Relaxed structures: NbMoS3Se

Hydrostatic pressure was applied to NbMoS3Se. The atoms and the lattice relaxed at each pressure.

NbMoS3Se (P3m1), relaxed in rev-vdW-DF2 (CP2K):
{"group": "P3m1", "cell": {"a": 3.292, "c": 12.5}, "sites": [["Mo", "1a", 0, 0, 0.2456], ["Nb", "1c", "2/3", "1/3", 0.7601], ["S", "1a", 0, 0, 0.8853], ["S", "1c", "2/3", "1/3", 0.1221], ["S", "1c", "2/3", "1/3", 0.3692], ["Se", "1a", 0, 0, 0.6176]]}

NbMoS3Se (P3m1), at 0.5 GPa, relaxed in r2SCAN+D3(BJ) (our DFT code):
{"group": "P3m1", "cell": {"a": 3.274, "c": 12.335}, "sites": [["Mo", "1a", 0, 0, 0.2466], ["Nb", "1c", "2/3", "1/3", 0.7588], ["S", "1a", 0, 0, 0.884], ["S", "1c", "2/3", "1/3", 0.1235], ["S", "1c", "2/3", "1/3", 0.3698], ["Se", "1a", 0, 0, 0.6173]]}

NbMoS3Se (P3m1), at 0.5 GPa, relaxed in PBE+D3(BJ) (our DFT code):
{"group": "P3m1", "cell": {"a": 3.248, "c": 12.093}, "sites": [["Mo", "1a", 0, 0, 0.2468], ["Nb", "1c", "2/3", "1/3", 0.7588], ["S", "1a", 0, 0, 0.8878], ["S", "1c", "2/3", "1/3", 0.1203], ["S", "1c", "2/3", "1/3", 0.3734], ["Se", "1a", 0, 0, 0.6128]]}

NbMoS3Se (P3m1), at 0.5 GPa, relaxed in rev-vdW-DF2 (CP2K):
{"group": "P3m1", "cell": {"a": 3.287, "c": 12.404}, "sites": [["Mo", "1a", 0, 0, 0.2458], ["Nb", "1c", "2/3", "1/3", 0.7599], ["S", "1a", 0, 0, 0.8862], ["S", "1c", "2/3", "1/3", 0.1214], ["S", "1c", "2/3", "1/3", 0.3704], ["Se", "1a", 0, 0, 0.6163]]}

NbMoS3Se (P3m1), at 1 GPa, relaxed in r2SCAN+D3(BJ) (our DFT code):
{"group": "P3m1", "cell": {"a": 3.269, "c": 12.252}, "sites": [["Mo", "1a", 0, 0, 0.2467], ["Nb", "1c", "2/3", "1/3", 0.7587], ["S", "1a", 0, 0, 0.8849], ["S", "1c", "2/3", "1/3", 0.1227], ["S", "1c", "2/3", "1/3", 0.3707], ["Se", "1a", 0, 0, 0.6163]]}

NbMoS3Se (P3m1), at 1 GPa, relaxed in PBE+D3(BJ) (our DFT code):
{"group": "P3m1", "cell": {"a": 3.242, "c": 12.023}, "sites": [["Mo", "1a", 0, 0, 0.2469], ["Nb", "1c", "2/3", "1/3", 0.7588], ["S", "1a", 0, 0, 0.8886], ["S", "1c", "2/3", "1/3", 0.1195], ["S", "1c", "2/3", "1/3", 0.3743], ["Se", "1a", 0, 0, 0.6119]]}

NbMoS3Se (P3m1), at 1 GPa, relaxed in rev-vdW-DF2 (CP2K):
{"group": "P3m1", "cell": {"a": 3.282, "c": 12.322}, "sites": [["Mo", "1a", 0, 0, 0.246], ["Nb", "1c", "2/3", "1/3", 0.7598], ["S", "1a", 0, 0, 0.887], ["S", "1c", "2/3", "1/3", 0.1207], ["S", "1c", "2/3", "1/3", 0.3714], ["Se", "1a", 0, 0, 0.6153]]}

NbMoS3Se (P3m1), at 1.5 GPa, relaxed in r2SCAN+D3(BJ) (our DFT code):
{"group": "P3m1", "cell": {"a": 3.264, "c": 12.178}, "sites": [["Mo", "1a", 0, 0, 0.2468], ["Nb", "1c", "2/3", "1/3", 0.7587], ["S", "1a", 0, 0, 0.8857], ["S", "1c", "2/3", "1/3", 0.122], ["S", "1c", "2/3", "1/3", 0.3715], ["Se", "1a", 0, 0, 0.6153]]}

NbMoS3Se (P3m1), at 1.5 GPa, relaxed in PBE+D3(BJ) (our DFT code):
{"group": "P3m1", "cell": {"a": 3.237, "c": 11.959}, "sites": [["Mo", "1a", 0, 0, 0.247], ["Nb", "1c", "2/3", "1/3", 0.7587], ["S", "1a", 0, 0, 0.8893], ["S", "1c", "2/3", "1/3", 0.1189], ["S", "1c", "2/3", "1/3", 0.3751], ["Se", "1a", 0, 0, 0.6111]]}

NbMoS3Se (P3m1), at 1.5 GPa, relaxed in rev-vdW-DF2 (CP2K):
{"group": "P3m1", "cell": {"a": 3.276, "c": 12.249}, "sites": [["Mo", "1a", 0, 0, 0.2462], ["Nb", "1c", "2/3", "1/3", 0.7596], ["S", "1a", 0, 0, 0.8876], ["S", "1c", "2/3", "1/3", 0.1201], ["S", "1c", "2/3", "1/3", 0.3723], ["Se", "1a", 0, 0, 0.6142]]}

NbMoS3Se (P3m1), at 2 GPa, relaxed in r2SCAN+D3(BJ) (our DFT code):
{"group": "P3m1", "cell": {"a": 3.259, "c": 12.113}, "sites": [["Mo", "1a", 0, 0, 0.2469], ["Nb", "1c", "2/3", "1/3", 0.7586], ["S", "1a", 0, 0, 0.8863], ["S", "1c", "2/3", "1/3", 0.1214], ["S", "1c", "2/3", "1/3", 0.3723], ["Se", "1a", 0, 0, 0.6145]]}

NbMoS3Se (P3m1), at 2 GPa, relaxed in PBE+D3(BJ) (our DFT code):
{"group": "P3m1", "cell": {"a": 3.232, "c": 11.903}, "sites": [["Mo", "1a", 0, 0, 0.247], ["Nb", "1c", "2/3", "1/3", 0.7586], ["S", "1a", 0, 0, 0.8899], ["S", "1c", "2/3", "1/3", 0.1183], ["S", "1c", "2/3", "1/3", 0.3758], ["Se", "1a", 0, 0, 0.6103]]}

NbMoS3Se (P3m1), at 2 GPa, relaxed in rev-vdW-DF2 (CP2K):
{"group": "P3m1", "cell": {"a": 3.271, "c": 12.185}, "sites": [["Mo", "1a", 0, 0, 0.2463], ["Nb", "1c", "2/3", "1/3", 0.7595], ["S", "1a", 0, 0, 0.8883], ["S", "1c", "2/3", "1/3", 0.1195], ["S", "1c", "2/3", "1/3", 0.3731], ["Se", "1a", 0, 0, 0.6134]]}
